Crystal record: Sr5V2SbO10 (Cm)

The starting structure is that of Sr5Ni2BiO10 (I4/mmm), with Ni replaced by V, and Bi replaced by Sb.

VASP relaxed the atoms and the lattice in PBE+U, with PBE PAW potentials (O, V_pv, Sr_sv, Sb), a 520 eV cutoff, Gaussian smearing of 0.05 eV, U = 3.25 eV on V d and 4×4×4 k-points along the computed cell's own vectors. r2SCAN was run once at that geometry, with no U, from the same starting spins. The spins are collinear and spin–orbit coupling is left out, so no moment has an orbital part. An atom's moment is the part within a sphere round it, so the atoms' moments needn't add up to the cell's. In a test, such moments on V to Ni lay typically 0.2 to 0.4 μB from measured ordered moments. In a test, a search of spin orders like the one below ended with antiparallel spins for three in four known antiferromagnets, and with parallel ones for seven in eight ferromagnets.

Computing times, on virtual CPUs of a shared Intel Xeon server
Method | k-points | Work | Runs | Total CPU time
PBE+U (VASP) | 4×4×4 | 1 cell of 18 atoms, relaxed | 24 | 14 h
r2SCAN (VASP) | 4×4×4 | 1 cell of 18 atoms, fixed geometry | 1 | 4.2 h
A total includes any relaxation, mostly from another method's geometry, and further runs for band edges, spin states, other properties or references, whose cells and meshes can differ.

The PBE+U formation energy is against the pure elements, each relaxed by the same method but with no U on V. It includes the fitted corrections of Wang et al. (2021) that the Materials Project uses: −0.687 eV for each O and −1.700 eV for each V. In a test on known compounds, such values lay typically 0.05 eV per atom from measured enthalpies, and over 0.18 in one case of ten. It doesn't show whether the crystal is stable against other compounds.

The crystal is monoclinic, Cm (No. 8), with a = 7.818 Å, b = 7.782 Å, c = 9.652 Å, β = 113.9°. These and the sites are of the conventional cell, and the computed one has 18 atoms.

Element | Site | Position | Spin moment in PBE+U (μB) | Spin moment in r2SCAN (μB)
O | 2a | 0.4955, 0, 0.5054 | 0.00 | −0.02
O | 2a | 0.9939, 0, 0.5005 | 0.00 | −0.01
O | 4b | 0.2432, 0.2610, 0.4989 | −0.03 | −0.04
O | 2a | 0.1283, 0, 0.2687 | −0.01 | 0.00
O | 2a | 0.8608, 0, 0.7329 | 0.00 | 0.01
O | 2a | 0.6142, 0, 0.2536 | 0.00 | 0.01
O | 2a | 0.3587, 0, 0.7444 | 0.00 | 0.01
O | 4b | 0.3031, 0.1929, 0.0007 | 0.00 | 0.00
V | 2a | 0.7464, 0, 0.5058 | 1.09 | 1.20
V | 2a | 0.2431, 0, 0.4987 | 1.78 | 1.62
Sr | 2a | 0.0071, 0, 0.0016 | 0.00 | 0.00
Sr | 4b | 0.3959, 0.2488, 0.2961 | 0.00 | 0.00
Sr | 4b | 0.1010, 0.2481, 0.7064 | 0.00 | 0.00
Sb | 2a | 0.4765, 0, 0.0019 | 0.00 | 0.00

Property | Method and value
Net spin moment of the 18-atom cell | PBE+U gives 3.00 μB, r2SCAN gives 3.00 μB
Formation energy | PBE+U gives −2.854 eV/atom
Volume | PBE+U gives 14.92 Å³ per atom

In PBE+U the state given has parallel spins, and a gap at the computed k-points. Its spins started with sizes of 3 μB on V. The crystal was first relaxed from a start with parallel spins, and one other pattern of signs was then tried at that geometry. The first state was taken further. The other had antiparallel spins that cancel, and lay 195 meV per atom of V above it. An order that wasn't tried may lie lower. While the symmetry was kept, the lowest of these states had partly filled d levels and no gap. So it was relaxed again with no symmetry, which lets the d orbitals fill otherwise. That lowered it by 93 meV per atom, and gave the structure and values here. The orders weren't compared again. Any distortions of under 0.02 Å were then averaged out. The crystal started in the space group I4/mmm and ended in Cm. That change may belong to this one state at 0 K, and need not be seen in a sample.